Relaxed structures: AlVO4

In AlVO4, one Al atom in 5 was replaced by Zn, Hg or Pb. All runs used one cell of 30 atoms, in which the atoms and the lattice relaxed.

Zn substituting for Al in AlVO4 (I-4m2), 1 in 5, spin-polarized, relaxed in PBE (VASP):
{"group": "I-4", "cell": {"a": 8.319, "c": 9.332}, "sites": [["Al", "8g", 0.0953, 0.1996, 0.7506], ["O", "4e", 0, 0, 0.2075], ["O", "4f", 0, 0.5, 0.0077], ["O", "8g", 0.0885, 0.201, 0.5362], ["O", "8g", 0.1037, 0.7006, 0.7121], ["O", "8g", 0.1063, 0.1934, 0.9564], ["O", "8g", 0.1081, 0.7042, 0.31], ["V", "2a", 0, 0, 0], ["V", "8g", 0.0929, 0.6963, 0.5023], ["Zn", "2c", 0, 0.5, 0.25]]}

Hg substituting for Al in AlVO4 (I-4m2), 1 in 5, spin-polarized, relaxed in PBE (VASP):
{"group": "I-4", "cell": {"a": 8.243, "c": 10.197}, "sites": [["Al", "8g", 0.0901, 0.2083, 0.7737], ["Hg", "2c", 0, 0.5, 0.25], ["O", "4e", 0, 0, 0.1976], ["O", "4f", 0, 0.5, 0.027], ["O", "8g", 0.0768, 0.6942, 0.6831], ["O", "8g", 0.0926, 0.2012, 0.4816], ["O", "8g", 0.0941, 0.1964, 0.9534], ["O", "8g", 0.1532, 0.7319, 0.3246], ["V", "2a", 0, 0, 0], ["V", "8g", 0.0854, 0.7041, 0.496]]}

Pb substituting for Al in AlVO4 (I-4m2), 1 in 5, spin-polarized, relaxed in PBE (VASP) (doubtful):
{"group": "I-4", "cell": {"a": 8.195, "c": 10.275}, "sites": [["Al", "8g", 0.0941, 0.2049, 0.773], ["O", "4e", 0, 0, 0.1943], ["O", "4f", 0, 0.5, 0.0327], ["O", "8g", 0.0777, 0.6957, 0.6865], ["O", "8g", 0.0951, 0.2018, 0.4925], ["O", "8g", 0.0965, 0.1976, 0.9527], ["O", "8g", 0.1408, 0.7238, 0.3203], ["Pb", "2c", 0, 0.5, 0.25], ["V", "2a", 0, 0, 0], ["V", "8g", 0.0874, 0.7051, 0.5042]]}
